Relaxed structures: LiAlNb2O6

Hydrostatic pressure was applied to LiAlNb2O6. The atoms and the lattice relaxed at each pressure.

LiAlNb2O6 (Pmm2), at 2 GPa, relaxed in r2SCAN (VASP):
{"group": "Pmm2", "cell": {"a": 2.962, "b": 9.578, "c": 3.993}, "sites": [["Al", "1b", 0, 0.5, 0.2804], ["Li", "1a", 0, 0, 0.1691], ["Nb", "2h", 0.5, 0.2026, 0.6371], ["O", "1c", 0.5, 0, 0.5625], ["O", "1d", 0.5, 0.5, 0.0707], ["O", "2g", 0, 0.3449, 0.5417], ["O", "2h", 0.5, 0.173, 0.0896]]}

LiAlNb2O6 (Pmm2), at 2 GPa, relaxed in PBEsol (VASP):
{"group": "Pmm2", "cell": {"a": 2.97, "b": 9.511, "c": 3.969}, "sites": [["Al", "1b", 0, 0.5, 0.2718], ["Li", "1a", 0, 0, 0.1743], ["Nb", "2h", 0.5, 0.2034, 0.6382], ["O", "1c", 0.5, 0, 0.569], ["O", "1d", 0.5, 0.5, 0.0585], ["O", "2g", 0, 0.3443, 0.5404], ["O", "2h", 0.5, 0.1751, 0.0945]]}

LiAlNb2O6 (Pmm2), at 4 GPa, relaxed in r2SCAN (VASP):
{"group": "Pmm2", "cell": {"a": 2.947, "b": 9.517, "c": 3.973}, "sites": [["Al", "1b", 0, 0.5, 0.2732], ["Li", "1a", 0, 0, 0.1694], ["Nb", "2h", 0.5, 0.2036, 0.6398], ["O", "1c", 0.5, 0, 0.568], ["O", "1d", 0.5, 0.5, 0.0602], ["O", "2g", 0, 0.3463, 0.5398], ["O", "2h", 0.5, 0.1731, 0.0948]]}

LiAlNb2O6 (Pmm2), at 4 GPa, relaxed in PBEsol (VASP):
{"group": "Pmm2", "cell": {"a": 2.955, "b": 9.43, "c": 3.954}, "sites": [["Al", "1b", 0, 0.5, 0.2626], ["Li", "1a", 0, 0, 0.1764], ["Nb", "2h", 0.5, 0.2047, 0.6423], ["O", "1c", 0.5, 0, 0.5748], ["O", "1d", 0.5, 0.5, 0.046], ["O", "2g", 0, 0.346, 0.5376], ["O", "2h", 0.5, 0.1753, 0.1001]]}

LiAlNb2O6 (Pmm2), at 6 GPa, relaxed in r2SCAN (VASP):
{"group": "Pmm2", "cell": {"a": 2.935, "b": 9.438, "c": 3.961}, "sites": [["Al", "1b", 0, 0.5, 0.2638], ["Li", "1a", 0, 0, 0.1762], ["Nb", "2h", 0.5, 0.2048, 0.6436], ["O", "1c", 0.5, 0, 0.5728], ["O", "1d", 0.5, 0.5, 0.0482], ["O", "2g", 0, 0.3476, 0.5361], ["O", "2h", 0.5, 0.1733, 0.0996]]}

LiAlNb2O6 (Pmm2), at 6 GPa, relaxed in PBEsol (VASP):
{"group": "Pmm2", "cell": {"a": 2.942, "b": 9.341, "c": 3.943}, "sites": [["Al", "1b", 0, 0.5, 0.253], ["Li", "1a", 0, 0, 0.179], ["Nb", "2h", 0.5, 0.2061, 0.6469], ["O", "1c", 0.5, 0, 0.5806], ["O", "1d", 0.5, 0.5, 0.0337], ["O", "2g", 0, 0.3475, 0.5342], ["O", "2h", 0.5, 0.1755, 0.1057]]}

LiAlNb2O6 (Pmm2), at 8 GPa, relaxed in r2SCAN (VASP):
{"group": "Pmm2", "cell": {"a": 2.922, "b": 9.369, "c": 3.949}, "sites": [["Al", "1b", 0, 0.5, 0.2565], ["Li", "1a", 0, 0, 0.1776], ["Nb", "2h", 0.5, 0.2059, 0.6471], ["O", "1c", 0.5, 0, 0.5776], ["O", "1d", 0.5, 0.5, 0.0383], ["O", "2g", 0, 0.3488, 0.5335], ["O", "2h", 0.5, 0.1734, 0.1042]]}

LiAlNb2O6 (Pmm2), at 8 GPa, relaxed in PBEsol (VASP):
{"group": "Pmm2", "cell": {"a": 2.931, "b": 9.25, "c": 3.935}, "sites": [["Al", "1b", 0, 0.5, 0.2438], ["Li", "1a", 0, 0, 0.1819], ["Nb", "2h", 0.5, 0.2075, 0.6516], ["O", "1c", 0.5, 0, 0.586], ["O", "1d", 0.5, 0.5, 0.0221], ["O", "2g", 0, 0.349, 0.5305], ["O", "2h", 0.5, 0.1757, 0.1108]]}
